Relaxed structures: C6Br6

Biaxial strain was applied to C6Br6 in the (100) plane. Positive strain is tensile. The atoms and the rest of the lattice relaxed, so that the only stress is the imposed one.

C6Br6 (P21/c), -1.5% biaxial strain in the (100) plane, relaxed in HSE06+D3 (VASP):
{"group": "P2_1/c", "cell": {"a": 8.709, "b": 4.103, "c": 17.029, "beta": 116.5}, "sites": [["Br", "4e", 0.1204, 0.6851, 0.8601], ["Br", "4e", 0.2799, 0.1042, 0.2045], ["Br", "4e", 0.3985, 0.7223, 0.565], ["C", "4e", 0.0516, 0.6368, 0.4404], ["C", "4e", 0.119, 0.0424, 0.0877], ["C", "4e", 0.1705, 0.595, 0.5281]]}

C6Br6 (P21/c), -1.5% biaxial strain in the (100) plane, relaxed in rVV10 (our DFT code):
{"group": "P2_1/c", "cell": {"a": 8.367, "b": 3.869, "c": 16.654, "beta": 115.87}, "sites": [["Br", "4e", 0.1375, 0.6601, 0.8582], ["Br", "4e", 0.2862, 0.1338, 0.2106], ["Br", "4e", 0.4198, 0.7404, 0.5707], ["C", "4e", 0.0587, 0.6491, 0.4406], ["C", "4e", 0.1201, 0.0512, 0.0898], ["C", "4e", 0.1786, 0.5997, 0.5305]]}

C6Br6 (P21/c), -1.5% biaxial strain in the (100) plane, relaxed in r2SCAN+D3(BJ) (our DFT code):
{"group": "P2_1/c", "cell": {"a": 8.405, "b": 3.911, "c": 16.719, "beta": 116.0}, "sites": [["Br", "4e", 0.1327, 0.6646, 0.8596], ["Br", "4e", 0.2837, 0.1225, 0.2081], ["Br", "4e", 0.4131, 0.7405, 0.5693], ["C", "4e", 0.0568, 0.6475, 0.4407], ["C", "4e", 0.12, 0.048, 0.0892], ["C", "4e", 0.1767, 0.6009, 0.53]]}

C6Br6 (P21/c), -0.75% biaxial strain in the (100) plane, relaxed in HSE06+D3 (VASP):
{"group": "P2_1/c", "cell": {"a": 8.655, "b": 4.135, "c": 17.158, "beta": 116.6}, "sites": [["Br", "4e", 0.1205, 0.6887, 0.8608], ["Br", "4e", 0.281, 0.0917, 0.2038], ["Br", "4e", 0.3998, 0.7312, 0.5651], ["C", "4e", 0.0517, 0.6352, 0.4408], ["C", "4e", 0.1195, 0.0371, 0.0874], ["C", "4e", 0.1711, 0.5987, 0.5282]]}

C6Br6 (P21/c), -0.75% biaxial strain in the (100) plane, relaxed in rVV10 (our DFT code):
{"group": "P2_1/c", "cell": {"a": 8.33, "b": 3.898, "c": 16.78, "beta": 116.0}, "sites": [["Br", "4e", 0.1373, 0.6641, 0.8588], ["Br", "4e", 0.287, 0.1204, 0.2101], ["Br", "4e", 0.421, 0.7476, 0.5709], ["C", "4e", 0.0587, 0.6471, 0.4409], ["C", "4e", 0.1204, 0.0457, 0.0895], ["C", "4e", 0.179, 0.6031, 0.5305]]}

C6Br6 (P21/c), -0.75% biaxial strain in the (100) plane, relaxed in r2SCAN+D3(BJ) (our DFT code):
{"group": "P2_1/c", "cell": {"a": 8.368, "b": 3.941, "c": 16.846, "beta": 116.13}, "sites": [["Br", "4e", 0.1329, 0.6684, 0.8604], ["Br", "4e", 0.2844, 0.1117, 0.2075], ["Br", "4e", 0.4144, 0.7462, 0.5696], ["C", "4e", 0.057, 0.6457, 0.4411], ["C", "4e", 0.1203, 0.0436, 0.0889], ["C", "4e", 0.1772, 0.6035, 0.53]]}

C6Br6 (P21/c), +0.75% biaxial strain in the (100) plane, relaxed in HSE06+D3 (VASP):
{"group": "P2_1/c", "cell": {"a": 8.584, "b": 4.197, "c": 17.416, "beta": 116.76}, "sites": [["Br", "4e", 0.1179, 0.6963, 0.8613], ["Br", "4e", 0.2832, 0.0634, 0.2022], ["Br", "4e", 0.3997, 0.7493, 0.0641], ["C", "4e", 0.0507, 0.6317, 0.441], ["C", "4e", 0.1205, 0.0252, 0.0867], ["C", "4e", 0.171, 0.6071, 0.5277]]}

C6Br6 (P21/c), +0.75% biaxial strain in the (100) plane, relaxed in rVV10 (our DFT code):
{"group": "P2_1/c", "cell": {"a": 8.263, "b": 3.957, "c": 17.034, "beta": 116.28}, "sites": [["Br", "4e", 0.1373, 0.6735, 0.8602], ["Br", "4e", 0.2879, 0.0942, 0.209], ["Br", "4e", 0.4228, 0.7393, 0.0711], ["C", "4e", 0.059, 0.6426, 0.4415], ["C", "4e", 0.1209, 0.0349, 0.089], ["C", "4e", 0.1798, 0.609, 0.5306]]}

C6Br6 (P21/c), +0.75% biaxial strain in the (100) plane, relaxed in r2SCAN+D3(BJ) (our DFT code):
{"group": "P2_1/c", "cell": {"a": 8.318, "b": 4.0, "c": 17.101, "beta": 116.37}, "sites": [["Br", "4e", 0.1327, 0.6735, 0.8622], ["Br", "4e", 0.2852, 0.0927, 0.206], ["Br", "4e", 0.4158, 0.7438, 0.0697], ["C", "4e", 0.0571, 0.643, 0.4418], ["C", "4e", 0.1207, 0.0359, 0.0882], ["C", "4e", 0.1777, 0.6082, 0.5301]]}

C6Br6 (P21/c), +1.5% biaxial strain in the (100) plane, relaxed in HSE06+D3 (VASP):
{"group": "P2_1/c", "cell": {"a": 8.478, "b": 4.228, "c": 17.544, "beta": 116.84}, "sites": [["Br", "4e", 0.1213, 0.6991, 0.863], ["Br", "4e", 0.2834, 0.0514, 0.2018], ["Br", "4e", 0.4035, 0.7405, 0.0655], ["C", "4e", 0.0522, 0.6303, 0.4417], ["C", "4e", 0.1205, 0.0199, 0.0865], ["C", "4e", 0.1726, 0.6108, 0.5282]]}

C6Br6 (P21/c), +1.5% biaxial strain in the (100) plane, relaxed in rVV10 (our DFT code):
{"group": "P2_1/c", "cell": {"a": 8.234, "b": 3.987, "c": 17.161, "beta": 116.44}, "sites": [["Br", "4e", 0.1371, 0.6778, 0.8608], ["Br", "4e", 0.2883, 0.0807, 0.2085], ["Br", "4e", 0.4235, 0.7326, 0.0712], ["C", "4e", 0.059, 0.6404, 0.4418], ["C", "4e", 0.1211, 0.0294, 0.0888], ["C", "4e", 0.18, 0.6122, 0.5306]]}

C6Br6 (P21/c), +1.5% biaxial strain in the (100) plane, relaxed in r2SCAN+D3(BJ) (our DFT code):
{"group": "P2_1/c", "cell": {"a": 8.276, "b": 4.03, "c": 17.228, "beta": 116.53}, "sites": [["Br", "4e", 0.1316, 0.683, 0.862], ["Br", "4e", 0.2857, 0.0659, 0.2059], ["Br", "4e", 0.4154, 0.7293, 0.0692], ["C", "4e", 0.0567, 0.6384, 0.4417], ["C", "4e", 0.1209, 0.0246, 0.0881], ["C", "4e", 0.1775, 0.6147, 0.5298]]}

C6Br6 (P21/c), +1.5% biaxial strain in the (100) plane, other dimensions held, relaxed in HSE06+D3 (VASP):
{"group": "P2_1/c", "cell": {"a": 8.631, "b": 4.228, "c": 17.546, "beta": 116.97}, "sites": [["Br", "4e", 0.1184, 0.6996, 0.8628], ["Br", "4e", 0.2818, 0.0644, 0.2013], ["Br", "4e", 0.399, 0.7447, 0.5646], ["C", "4e", 0.0509, 0.63, 0.4416], ["C", "4e", 0.1199, 0.0258, 0.0862], ["C", "4e", 0.1707, 0.6048, 0.5279]]}

C6Br6 (P21/c), +1.5% biaxial strain in the (100) plane, other dimensions held, relaxed in rVV10 (our DFT code):
{"group": "P2_1/c", "cell": {"a": 8.32, "b": 3.987, "c": 17.161, "beta": 116.53}, "sites": [["Br", "4e", 0.1354, 0.6787, 0.8607], ["Br", "4e", 0.2874, 0.086, 0.2084], ["Br", "4e", 0.4206, 0.7396, 0.0707], ["C", "4e", 0.0581, 0.6399, 0.4416], ["C", "4e", 0.1208, 0.0319, 0.0887], ["C", "4e", 0.1787, 0.6093, 0.5304]]}

C6Br6 (P21/c), +1.5% biaxial strain in the (100) plane, other dimensions held, relaxed in r2SCAN+D3(BJ) (our DFT code):
{"group": "P2_1/c", "cell": {"a": 8.368, "b": 4.03, "c": 17.228, "beta": 116.6}, "sites": [["Br", "4e", 0.1302, 0.6806, 0.8623], ["Br", "4e", 0.2848, 0.0787, 0.2055], ["Br", "4e", 0.4129, 0.7398, 0.069], ["C", "4e", 0.056, 0.6395, 0.4418], ["C", "4e", 0.1206, 0.0302, 0.0879], ["C", "4e", 0.1764, 0.6103, 0.5298]]}
